Relaxed structures: TiTaC2

One point defect at a time was put into TiTaC2: C vacancy (next to 2 Ta and 4 Ti); Ta vacancy. The perfect cell has 32 atoms. Its lattice was held, and the atoms relaxed.

A neutral C vacancy (next to 2 Ta and 4 Ti) in TiTaC2 (P4/mmm), 32-atom cell, relaxed in PBE:
{"group": "I4/mmm", "cell": {"a": 8.833, "c": 8.8}, "sites": [["C", "2a", 0, 0, 0], ["C", "4c", 0, 0.5, 0], ["C", "8h", 0.2482, 0.2482, 0.5], ["C", "16n", 0, 0.2484, 0.2519], ["Ta", "4d", 0, 0.5, 0.25], ["Ta", "4e", 0, 0, 0.2369], ["Ta", "8f", 0.25, 0.25, 0.25], ["Ti", "8i", 0, 0.251, 0], ["Ti", "8j", 0, 0.2621, 0.5]]}

A neutral Ta vacancy in TiTaC2 (P4/mmm), 32-atom cell, relaxed in PBE:
{"group": "I4/mmm", "cell": {"a": 8.833, "c": 8.8}, "sites": [["C", "4d", 0, 0.5, 0.25], ["C", "4e", 0, 0, 0.2568], ["C", "8f", 0.25, 0.25, 0.25], ["C", "8i", 0, 0.2538, 0], ["C", "8j", 0, 0.251, 0.5], ["Ta", "2b", 0, 0, 0.5], ["Ta", "4c", 0, 0.5, 0], ["Ta", "8h", 0.2462, 0.2462, 0], ["Ti", "16n", 0, 0.2465, 0.2478]]}
